Crystal record: TiNb3C2As2 (P3m1)

The starting structure is a calculated one from the Open Quantum Materials Database.

Method
The geometry is from r2SCAN (our DFT code, 500 eV cutoff) under symmetry constraints. Values from PBEsol (our DFT code) and the machine-learned potential PET-MAD-S 1.6 follow a separate relaxation.

Computing times, on virtual CPUs of a shared AMD EPYC server
Method | k-points | One run
r2SCAN (our DFT code) | 13×13×3 | 69 s on 1 CPU
r2SCAN (VASP) | 13×13×3 | not given
PBEsol (our DFT code) | 13×13×3 | 46 s on 1 CPU
r2SCAN+rVV10 (our DFT code) | 13×13×3 | 82 s on 1 CPU
OFR2 (VASP) | 13×13×3 | not given
HSE06 (our DFT code) | 12×12×3 | 62 s on 6 CPUs
PET-MAD-S 1.6 | n/a | under 1 s on 1 CPU
One run is the wall time to compute the 8-atom cell from scratch, at fixed geometry with those k-points, plus any analysis of its bands, orbitals and charges, which differs between methods.

The formation energy's elemental references include diamond-cubic C. The density of states is a broadened average over interpolated bands, and can be 20% or more from the value at the Fermi level itself.

Structure
The crystal is trigonal (P3m1). Its primitive cell in extended XYZ format, in Å:
8
Lattice="3.3072 0 0 -1.6536 2.8641 0 0 0 11.8819" pbc="T T T"
C 1.654 0.955 4.797
C 1.654 0.955 10.818
Ti 0 0 0.007
As 0 0 7.799
As 0 1.909 1.807
Nb 0 0 3.651
Nb 0 1.909 5.937
Nb 0 1.909 9.649

Stability
At 0 K, PBEsol finds no imaginary vibration at the zone centre.

Properties
Property | Method and value
Formation energy (eV/atom) | r2SCAN gives −0.875, PBEsol gives −0.830, PET-MAD-S 1.6 gives −0.858
Volume per atom (Å³) | r2SCAN gives 14.07, PBEsol gives 13.73, PET-MAD-S 1.6 gives 14.09
Bulk modulus (GPa) | PBEsol gives 214, PET-MAD-S 1.6 gives 180
Density of states at E_F (states/eV per atom) | r2SCAN gives 0.27, PBEsol gives 0.28
Shear modulus (GPa) | PBEsol gives 138, PET-MAD-S 1.6 gives 115
Debye temperature from elasticity (K) | PBEsol gives 588, PET-MAD-S 1.6 gives 539
Highest phonon at Γ (cm⁻¹) | PBEsol gives 631, PET-MAD-S 1.6 gives 546

It has no band gap in r2SCAN, and the states at the Fermi level are mainly Nb d and Ti d. It has none in HSE06 either.